Relaxed structures: VSe2

Sheets with different numbers of (0001) layers were taken from layered VSe2, stacked as in the bulk. Each sheet stands free in vacuum, and its atoms and in-plane lattice relaxed.

A sheet of VSe2 (P-3m1), 1 layer, spin-polarized, relaxed in PBE+D3(BJ) (GPAW):
3
Lattice="3.2941 0 0 -1.647 2.8528 0 0 0 16.1501" pbc="T T F"
Se 1.647 0.951 6.483
V 0 0 8.075
Se 0 1.902 9.667

A sheet of VSe2 (P-3m1), 2 layers, spin-polarized, relaxed in PBE+D3(BJ) (GPAW):
6
Lattice="3.2965 0 0 -1.6482 2.8548 0 0 0 22.1237" pbc="T T F"
Se 1.648 0.952 6.476
V 0 0 8.072
Se 0 1.903 9.644
Se 1.648 0.952 12.48
V 0 0 14.052
Se 0 1.903 15.648

A sheet of VSe2 (P-3m1), 4 layers, spin-polarized, relaxed in PBE+D3(BJ) (GPAW):
12
Lattice="3.2986 0 0 -1.6493 2.8566 0 0 0 34.071" pbc="T T F"
Se 1.649 0.952 6.463
V 0 0 8.059
Se 0 1.904 9.63
Se 1.649 0.952 12.464
V 0 0 14.041
Se 0 1.904 15.617
Se 1.649 0.952 18.454
V 0 0 20.03
Se 0 1.904 21.607
Se 1.649 0.952 24.441
V 0 0 26.012
Se 0 1.904 27.608
